Crystal record: MgCo22C6 (Fm-3m)

The starting structure is that of Co22InB6 (Fm-3m), with In replaced by Mg, and B replaced by C.

VASP relaxed the atoms and the lattice in PBE, with PBE PAW potentials (C, Mg, Co), a 520 eV cutoff, Gaussian smearing of 0.1 eV and 5×5×5 k-points along the computed cell's own vectors. The spins are collinear and spin–orbit coupling is left out, so no moment has an orbital part. An atom's moment is the part within a sphere round it, so the atoms' moments needn't add up to the cell's. In a test, such moments on V to Ni lay typically 0.2 to 0.4 μB from measured ordered moments.

Computing times, on virtual CPUs of a shared Intel Xeon server
Method | k-points | Work | Runs | Total CPU time
PBE (VASP) | 5×5×5 | 1 cell of 29 atoms, relaxed | 2 | 77 min
A total includes any relaxation, mostly from another method's geometry, and further runs for band edges, spin states, other properties or references, whose cells and meshes can differ.

The PBE formation energy is against the pure elements, each relaxed by the same method, and has no fitted corrections. In a test on known compounds, such values lay typically 0.05 eV per atom from measured enthalpies, and over 0.18 in one case of ten.

The crystal is cubic (Fm-3m). Its 29-atom cell in JSON:
{"lattice_angstrom": [[0.0, 5.1675, 5.1675], [5.1675, 0.0, 5.1675], [5.1675, 5.1675, 0.0]], "species": ["C", "C", "C", "C", "C", "C", "Mg", "Co", "Co", "Co", "Co", "Co", "Co", "Co", "Co", "Co", "Co", "Co", "Co", "Co", "Co", "Co", "Co", "Co", "Co", "Co", "Co", "Co", "Co"], "fractional": [[0.7255, 0.7255, 0.2745], [0.2745, 0.7255, 0.2745], [0.7255, 0.2745, 0.2745], [0.2745, 0.2745, 0.7255], [0.7255, 0.2745, 0.7255], [0.2745, 0.7255, 0.7255], [0.0, 0.0, 0.0], [0.75, 0.75, 0.75], [0.25, 0.25, 0.25], [0.6165, 0.6165, 0.1504], [0.6165, 0.1504, 0.6165], [0.1504, 0.6165, 0.6165], [0.6165, 0.6165, 0.6165], [0.3835, 0.3835, 0.8496], [0.3835, 0.8496, 0.3835], [0.8496, 0.3835, 0.3835], [0.3835, 0.3835, 0.3835], [0.0, 0.0, 0.3412], [0.6588, 0.0, 0.3412], [0.0, 0.6588, 0.3412], [0.6588, 0.3412, 0.0], [0.0, 0.3412, 0.0], [0.0, 0.3412, 0.6588], [0.3412, 0.6588, 0.0], [0.3412, 0.0, 0.6588], [0.3412, 0.0, 0.0], [0.0, 0.0, 0.6588], [0.0, 0.6588, 0.0], [0.6588, 0.0, 0.0]]}

Spin moments in μB, in the same order of atoms:
PBE: −0.03 −0.03 −0.03 −0.03 −0.03 −0.03 −0.04 2.01 2.01 0.80 0.80 0.80 0.80 0.80 0.80 0.80 0.80 1.28 1.28 1.28 1.28 1.28 1.28 1.28 1.28 1.28 1.28 1.28 1.28

Property | Method and value
Net spin moment of the 29-atom cell | PBE gives 25.28 μB
Formation energy | PBE gives 0.129 eV/atom
Volume | PBE gives 9.52 Å³ per atom

In PBE the state given has parallel spins, and no gap or one of under 0.1 eV. Its spins started with sizes of 2.5 μB on Co. The crystal was relaxed from a start with parallel spins. No other order was tried, so the true one is left open. The relaxation kept the symmetry of the atoms and their starting spins. Any distortions of under 0.02 Å were then averaged out.

As the formation energy is positive, the crystal is unstable against its elements in this method.